Relaxed structures: TiMo2SnS8

Biaxial strain was applied to TiMo2SnS8 in the (001) plane. Positive strain is tensile. Indices refer to the conventional cell of the ordered crystal (C2/m). On the hexagonal axes of the simpler crystal in which Ti and Mo aren't told apart, (001) is of the type {0001}. The atoms and the rest of the lattice relaxed, so that the only stress is the imposed one.

TiMo2SnS8 (C2/m), unstable to distortion according to a learned potential, relaxed in r2SCAN (VASP):
{"group": "C2/m", "cell": {"a": 11.793, "b": 6.646, "c": 7.399, "beta": 121.73}, "sites": [["Mo", "4e", 0.25, 0.25, 0], ["S", "4i", 0.2416, 0.5, 0.232], ["S", "4i", 0.2444, 0, 0.2348], ["S", "8j", 0.0109, 0.2425, 0.7756], ["Sn", "2d", 0, 0.5, 0.5], ["Ti", "2b", 0, 0.5, 0]]}

TiMo2SnS8 (C2/m), unstable to distortion according to a learned potential, relaxed in PBE (VASP):
{"group": "C2/m", "cell": {"a": 11.757, "b": 6.611, "c": 7.524, "beta": 121.12}, "sites": [["Mo", "4e", 0.25, 0.25, 0], ["S", "4i", 0.2406, 0.5, 0.2297], ["S", "4i", 0.2422, 0, 0.2303], ["S", "8j", 0.0117, 0.241, 0.7792], ["Sn", "2d", 0, 0.5, 0.5], ["Ti", "2b", 0, 0.5, 0]]}

TiMo2SnS8 (C2/m), -0.8% biaxial strain in the (001) plane, relaxed in r2SCAN (VASP):
{"group": "C2/m", "cell": {"a": 11.699, "b": 6.592, "c": 7.407, "beta": 121.46}, "sites": [["Mo", "4e", 0.25, 0.25, 0], ["S", "4i", 0.2418, 0.5, 0.2329], ["S", "4i", 0.2435, 0, 0.2348], ["S", "8j", 0.0102, 0.2413, 0.7751], ["Sn", "2d", 0, 0.5, 0.5], ["Ti", "2b", 0, 0.5, 0]]}

TiMo2SnS8 (C2/m), -0.8% biaxial strain in the (001) plane, relaxed in PBE (VASP):
{"group": "C2/m", "cell": {"a": 11.663, "b": 6.558, "c": 7.533, "beta": 120.85}, "sites": [["Mo", "4e", 0.25, 0.25, 0], ["S", "4i", 0.2407, 0.5, 0.2305], ["S", "4i", 0.2412, 0, 0.2303], ["S", "8j", 0.0109, 0.2397, 0.7787], ["Sn", "2d", 0, 0.5, 0.5], ["Ti", "2b", 0, 0.5, 0]]}

TiMo2SnS8 (C2/m), +0.8% biaxial strain in the (001) plane, relaxed in r2SCAN (VASP):
{"group": "C2/m", "cell": {"a": 11.887, "b": 6.699, "c": 7.398, "beta": 122.02}, "sites": [["Mo", "4e", 0.25, 0.25, 0], ["S", "4i", 0.2416, 0.5, 0.2311], ["S", "4i", 0.2454, 0, 0.2347], ["S", "8j", 0.0116, 0.2439, 0.776], ["Sn", "2d", 0, 0.5, 0.5], ["Ti", "2b", 0, 0.5, 0]]}

TiMo2SnS8 (C2/m), +0.8% biaxial strain in the (001) plane, relaxed in PBE (VASP):
{"group": "C2/m", "cell": {"a": 11.851, "b": 6.664, "c": 7.516, "beta": 121.38}, "sites": [["Mo", "4e", 0.25, 0.25, 0], ["S", "4i", 0.2405, 0.5, 0.2289], ["S", "4i", 0.2432, 0, 0.2303], ["S", "8j", 0.0125, 0.2423, 0.7798], ["Sn", "2d", 0, 0.5, 0.5], ["Ti", "2b", 0, 0.5, 0]]}

TiMo2SnS8 (C2/m), +1.6% biaxial strain in the (001) plane, relaxed in r2SCAN (VASP):
{"group": "C2/m", "cell": {"a": 11.981, "b": 6.752, "c": 7.394, "beta": 122.29}, "sites": [["Mo", "4e", 0.25, 0.25, 0], ["S", "4i", 0.2415, 0.5, 0.2301], ["S", "4i", 0.2463, 0, 0.2346], ["S", "8j", 0.0123, 0.2453, 0.7765], ["Sn", "2d", 0, 0.5, 0.5], ["Ti", "2b", 0, 0.5, 0]]}

TiMo2SnS8 (C2/m), +1.6% biaxial strain in the (001) plane, relaxed in PBE (VASP):
{"group": "C2/m", "cell": {"a": 11.945, "b": 6.716, "c": 7.508, "beta": 121.63}, "sites": [["Mo", "4e", 0.25, 0.25, 0], ["S", "4i", 0.2403, 0.5, 0.228], ["S", "4i", 0.2442, 0, 0.2303], ["S", "8j", 0.0133, 0.2437, 0.7803], ["Sn", "2d", 0, 0.5, 0.5], ["Ti", "2b", 0, 0.5, 0]]}

TiMo2SnS8 (C2/m), +1.6% biaxial strain in the (001) plane, other dimensions held, relaxed in r2SCAN (VASP):
{"group": "C2/m", "cell": {"a": 11.982, "b": 6.752, "c": 7.435, "beta": 122.14}, "sites": [["Mo", "4e", 0.25, 0.25, 0], ["S", "4i", 0.241, 0.5, 0.2285], ["S", "4i", 0.2462, 0, 0.2333], ["S", "8j", 0.0127, 0.2458, 0.7774], ["Sn", "2d", 0, 0.5, 0.5], ["Ti", "2b", 0, 0.5, 0]]}

TiMo2SnS8 (C2/m), +1.6% biaxial strain in the (001) plane, other dimensions held, relaxed in PBE (VASP):
{"group": "C2/m", "cell": {"a": 11.945, "b": 6.716, "c": 7.556, "beta": 121.52}, "sites": [["Mo", "4e", 0.25, 0.25, 0], ["S", "4i", 0.2399, 0.5, 0.2262], ["S", "4i", 0.244, 0, 0.2287], ["S", "8j", 0.0136, 0.2444, 0.7812], ["Sn", "2d", 0, 0.5, 0.5], ["Ti", "2b", 0, 0.5, 0]]}
